Relaxed structures: TaMo

Films of TaMo with (100) faces were cut to different thicknesses. Each has the bulk's composition, and bare surfaces. Indices refer to the conventional cell of the ordered crystal (C2/m). On the cubic axes of the simpler crystal in which Mo and Ta aren't told apart, (100) is of the type {211}. The in-plane lattice was held at the bulk's, and all atoms relaxed.

The (100) surface of TaMo (C2/m), 4.0 Å film, relaxed in r2SCAN:
6
Lattice="5.5236 0 0 0 4.5354 0 0 0 15.7365" pbc="T T F"
Mo 1.738 0 6.698
Ta 4.494 0 6.732
Ta 2.749 2.268 7.868
Mo 5.51 2.268 7.868
Ta 1.003 0 9.004
Mo 3.759 0 9.038

The (100) surface of TaMo (C2/m), 4.0 Å film, relaxed in PBEsol:
6
Lattice="5.4948 0 0 0 4.5107 0 0 0 15.7365" pbc="T T F"
Mo 1.736 0 6.723
Ta 4.491 0 6.72
Ta 2.734 2.255 7.868
Mo 5.482 2.255 7.868
Ta 0.978 0 9.016
Mo 3.733 0 9.014

The (100) surface of TaMo (C2/m), 7.9 Å film, relaxed in r2SCAN:
12
Lattice="5.5236 0 0 0 4.5354 0 0 0 19.7001" pbc="T T F"
Mo 1.824 0 6.639
Ta 4.494 0 6.74
Ta 2.748 2.268 7.831
Mo 5.498 2.268 7.87
Ta 0.909 0 9.076
Mo 3.667 0 9.24
Mo 4.58 2.268 10.46
Ta 1.813 2.268 10.625
Mo 2.748 0 11.83
Ta 5.498 0 11.869
Ta 3.752 2.268 12.96
Mo 0.898 2.268 13.062

The (100) surface of TaMo (C2/m), 7.9 Å film, relaxed in PBEsol:
12
Lattice="5.4948 0 0 0 4.5107 0 0 0 19.7001" pbc="T T F"
Mo 1.793 0 6.68
Ta 4.475 0 6.756
Ta 2.729 2.255 7.842
Mo 5.468 2.255 7.891
Ta 0.899 0 9.103
Mo 3.647 0 9.24
Mo 4.556 2.255 10.46
Ta 1.809 2.255 10.597
Mo 2.735 0 11.809
Ta 5.474 0 11.858
Ta 3.729 2.255 12.944
Mo 0.915 2.255 13.02

The (100) surface of TaMo (C2/m), 11.9 Å film, relaxed in r2SCAN:
18
Lattice="5.5236 0 0 0 4.5354 0 0 0 23.6636" pbc="T T F"
Mo 1.822 0 6.62
Ta 4.492 0 6.729
Ta 2.737 2.268 7.803
Mo 5.49 2.268 7.857
Ta 0.899 0 9.066
Mo 3.65 0 9.228
Mo 4.582 2.268 10.443
Ta 1.813 2.268 10.587
Mo 2.736 0 11.832
Ta 5.497 0 11.832
Ta 3.658 2.268 13.076
Mo 0.889 2.268 13.221
Mo 1.821 0 14.436
Ta 4.572 0 14.598
Mo 5.505 2.268 15.807
Ta 2.735 2.268 15.86
Ta 0.98 0 16.934
Mo 3.649 0 17.044

The (100) surface of TaMo (C2/m), 11.9 Å film, relaxed in PBEsol:
18
Lattice="5.4948 0 0 0 4.5107 0 0 0 23.6636" pbc="T T F"
Mo 1.786 0 6.683
Ta 4.465 0 6.761
Ta 2.715 2.255 7.835
Mo 5.455 2.255 7.894
Ta 0.886 0 9.111
Mo 3.625 0 9.245
Mo 4.552 2.255 10.461
Ta 1.802 2.255 10.587
Mo 2.721 0 11.832
Ta 5.469 0 11.832
Ta 3.64 2.255 13.076
Mo 0.89 2.255 13.203
Mo 1.818 0 14.418
Ta 4.557 0 14.552
Ta 2.728 2.255 15.828
Mo 5.483 2.255 15.769
Ta 0.977 0 16.903
Mo 3.657 0 16.981

The (100) surface of TaMo (C2/m), 15.9 Å film, relaxed in r2SCAN:
24
Lattice="5.5236 0 0 0 4.5354 0 0 0 27.6272" pbc="T T F"
Mo 1.826 0 6.599
Ta 4.496 0 6.705
Ta 2.747 2.268 7.788
Mo 5.498 2.268 7.838
Ta 0.908 0 9.045
Mo 3.656 0 9.203
Mo 4.581 2.268 10.423
Ta 1.81 2.268 10.563
Mo 2.734 0 11.82
Ta 5.498 0 11.804
Ta 3.656 2.268 13.067
Mo 0.879 2.268 13.204
Mo 1.817 0 14.423
Ta 4.564 0 14.561
Ta 2.722 2.268 15.823
Mo 5.486 2.268 15.807
Ta 0.887 0 17.064
Mo 3.639 0 17.205
Mo 4.564 2.268 18.425
Ta 1.789 2.268 18.583
Mo 2.722 0 19.789
Ta 5.473 0 19.84
Ta 3.724 2.268 20.922
Mo 0.87 2.268 21.029

The (100) surface of TaMo (C2/m), 15.9 Å film, relaxed in PBEsol:
24
Lattice="5.4948 0 0 0 4.5107 0 0 0 27.6272" pbc="T T F"
Mo 1.791 0 6.679
Ta 4.472 0 6.754
Ta 2.727 2.255 7.836
Mo 5.465 2.255 7.892
Ta 0.894 0 9.108
Mo 3.632 0 9.237
Mo 4.551 2.255 10.457
Ta 1.799 2.255 10.584
Mo 2.718 0 11.839
Ta 5.468 0 11.822
Ta 3.636 2.255 13.084
Mo 0.876 2.255 13.205
Mo 1.806 0 14.422
Ta 4.541 0 14.543
Ta 2.71 2.255 15.805
Mo 5.459 2.255 15.788
Ta 0.883 0 17.043
Mo 3.627 0 17.17
Mo 4.545 2.255 18.39
Ta 1.789 2.255 18.52
Mo 2.712 0 19.735
Ta 5.451 0 19.791
Mo 0.891 2.255 20.948
Ta 3.705 2.255 20.873
